V2NbB4 (Immm)

This crystal was modelled from Ti2NbB4 (Immm) by replacing Ti by Zr, then replacing Zr by V.

Structure relaxed by PBEsol in the program Quantum ESPRESSO. Relaxed separately: the machine-learned potential PET-OMat-S.

Computing times, on virtual CPUs of a shared AMD EPYC server
Method | k-points | One run
PBEsol (Quantum ESPRESSO) | 12×12×12 | 2.5 min on 6 CPUs
r2SCAN (GPAW) | 12×12×12 | not given
MS-B86bl (VASP) | 12×12×12 | not given
PET-OMat-S | n/a | under 1 s on 1 CPU
One run is the wall time to compute the 7-atom cell from scratch, at fixed geometry with those k-points, plus any analysis of its bands, orbitals and charges, which differs between methods.

The density of states is a broadened average over interpolated bands, and can be 20% or more from the value at the Fermi level itself.

{"space_group": "Immm (No. 71)", "abc_angstrom": [3.022, 3.126, 13.339], "angles": [90, 90, 90], "sites": [["B", "4i", 0, 0, 0.3591], ["B", "4j", 0, 0.5, 0.0695], ["V", "4i", 0, 0, 0.1883], ["Nb", "2b", 0.5, 0, 0]]}

Property | PBEsol | PET-OMat-S
Formation energy (eV/atom) | −0.863 | −0.780
Volume per atom (Å³) | 9.00 | 9.25
Bulk modulus (GPa) | n/a | 260
Density of states at E_F (states/eV per atom) | 0.39 | n/a

It has no band gap in PBEsol, and the states at the Fermi level are mainly V d.

At 0 K, PET-OMat-S finds no imaginary vibration in a supercell of 28 atoms.